Relaxed structures: NbWTe4

Biaxial strain was applied to NbWTe4 in the (0001) plane. Positive strain is tensile. The atoms and the rest of the lattice relaxed, so that the only stress is the imposed one.

NbWTe4 (P-6m2), -2% biaxial strain in the (0001) plane, relaxed in rev-vdW-DF2 (VASP):
{"group": "P-6m2", "cell": {"a": 3.529, "c": 14.101}, "sites": [["Nb", "1b", 0, 0, 0.5], ["Te", "2g", 0, 0, 0.1295], ["Te", "2i", "2/3", "1/3", 0.3654], ["W", "1e", "2/3", "1/3", 0]]}

NbWTe4 (P-6m2), -1% biaxial strain in the (0001) plane, relaxed in rev-vdW-DF2 (VASP):
{"group": "P-6m2", "cell": {"a": 3.565, "c": 14.0}, "sites": [["Nb", "1b", 0, 0, 0.5], ["Te", "2g", 0, 0, 0.1294], ["Te", "2i", "2/3", "1/3", 0.3656], ["W", "1e", "2/3", "1/3", 0]]}

NbWTe4 (P-6m2), +1% biaxial strain in the (0001) plane, relaxed in rev-vdW-DF2 (VASP):
{"group": "P-6m2", "cell": {"a": 3.637, "c": 13.793}, "sites": [["Nb", "1b", 0, 0, 0.5], ["Te", "2g", 0, 0, 0.1292], ["Te", "2i", "2/3", "1/3", 0.3659], ["W", "1e", "2/3", "1/3", 0]]}

NbWTe4 (P-6m2), +2% biaxial strain in the (0001) plane, relaxed in rev-vdW-DF2 (VASP):
{"group": "P-6m2", "cell": {"a": 3.673, "c": 13.718}, "sites": [["Nb", "1b", 0, 0, 0.5], ["Te", "2g", 0, 0, 0.129], ["Te", "2i", "2/3", "1/3", 0.3662], ["W", "1e", "2/3", "1/3", 0]]}

NbWTe4 (P-6m2), +2% biaxial strain in the (0001) plane, other dimensions held, relaxed in rev-vdW-DF2 (VASP):
{"group": "P-6m2", "cell": {"a": 3.673, "c": 13.89}, "sites": [["Nb", "1b", 0, 0, 0.5], ["Te", "2g", 0, 0, 0.1275], ["Te", "2i", "2/3", "1/3", 0.3675], ["W", "1e", "2/3", "1/3", 0]]}
